ZrNiSi3 (P2/m)

ZrNiSi3 was built from HfNiSi3 (P2/m) by replacing Hf by Zr.

Structure relaxed by PBEsol in our DFT code. Relaxed separately: the machine-learned potential MACE-MPA-0 and r2SCAN (our DFT code).

Computing times, on virtual CPUs of a shared AMD EPYC server
Method | k-points | One run
PBEsol (our DFT code) | 9×9×4 | 60 s on 1 CPU
OFR2 (VASP) | 9×9×4 | not given
r2SCAN (our DFT code) | 9×9×4 | 40 s on 1 CPU
HSE06 (our DFT code) | 9×9×4 | 61 s on 6 CPUs
MACE-MPA-0 | n/a | under 1 s on 1 CPU
One run is the wall time to compute the 10-atom cell from scratch, at fixed geometry with those k-points, plus any analysis of its bands, orbitals and charges, which differs between methods.

The relaxed crystal lies within 0.1 Å of the higher symmetry Cmmm. In a test of crystals so near a higher symmetry, about one in twenty had stopped over 1 meV per atom short of its minimum. The properties listed below are for a state with no moment on Ni. The density of states is a broadened average over interpolated bands, and can be 20% or more from the value at the Fermi level itself.

{"space_group": "P2/m (No. 10)", "abc_angstrom": [3.872, 3.773, 10.285], "angles": [90, 100.85, 90], "sites": [["Si", "2m", 0.559, 0, 0.1152], ["Si", "2n", 0.0578, 0.5, 0.1162], ["Si", "2n", 0.2802, 0.5, 0.5604], ["Ni", "2n", 0.6125, 0.5, 0.2261], ["Zr", "2m", 0.1729, 0, 0.3458]]}

Formation energy (eV/atom): PBEsol gives −0.709, MACE-MPA-0 gives −0.621, r2SCAN gives −0.631
Volume per atom (Å³): PBEsol gives 14.76, MACE-MPA-0 gives 15.30, r2SCAN gives 14.95
Bulk modulus (GPa): PBEsol gives 159, MACE-MPA-0 gives 141
Density of states at E_F (states/eV per atom): PBEsol gives 0.20, r2SCAN gives 0.18
Shear modulus (GPa): PBEsol gives 97, MACE-MPA-0 gives 84
Debye temperature from elasticity (K): PBEsol gives 577, MACE-MPA-0 gives 542
Highest phonon at Γ (cm⁻¹): PBEsol gives 513, MACE-MPA-0 gives 475

It has no band gap in PBEsol. It has none in HSE06 either.

At 0 K, PBEsol finds no imaginary vibration at the zone centre.